Computed properties of Mo5Re (C2/m)

This crystal was built from Mo5Cr (C2/m) by replacing Cr by Re.

Method
r2SCAN: meta-GGA DFT (VASP), gave the structure
PBEsol: plane-wave DFT (VASP), relaxed for itself
MACE-MPA-0: machine-learned potential, relaxed for itself

Computing times, on virtual CPUs of a shared Intel Xeon server
Method | k-points | One run
r2SCAN (VASP) | 12×12×6 | not given
r2SCAN (GPAW) | 12×12×6 | 13 min on 8 CPUs
PBEsol (VASP) | 12×12×6 | not given
r2SCAN+rVV10 (VASP) | 12×12×6 | not given
MACE-MPA-0 | n/a | under 1 s on 1 CPU
One run is the wall time to compute the 6-atom cell from scratch, at fixed geometry with those k-points, plus any analysis of its bands, orbitals and charges, which differs between methods.

The density of states is a broadened average over interpolated bands, and can be 20% or more from the value at the Fermi level itself.

Structure
The crystal is monoclinic (C2/m). Its primitive cell in extended XYZ format, in Å:
6
Lattice="-1.5716 -1.5688 4.7195 1.5716 -1.5688 4.7195 0 6.2877 -0.0022" pbc="T T T"
Re 0 3.144 -0.001
Mo 0 0 0
Mo 0 3.147 3.133
Mo 0 0.003 6.304
Mo 0 0.002 3.159
Mo 0 3.148 6.278

Properties
Formation energy (eV/atom): r2SCAN gives 0.014, PBEsol gives 0.026, MACE-MPA-0 gives 0.022
Volume per atom (Å³): r2SCAN gives 15.54, PBEsol gives 15.23, MACE-MPA-0 gives 15.52
Bulk modulus (GPa): MACE-MPA-0 gives 310
Density of states at E_F (states/eV per atom): r2SCAN gives 0.72, PBEsol gives 0.78

It has no band gap in r2SCAN, and the states at the Fermi level are mainly Mo d.

Stability
At 0 K, MACE-MPA-0 finds no imaginary vibration in a supercell of 48 atoms.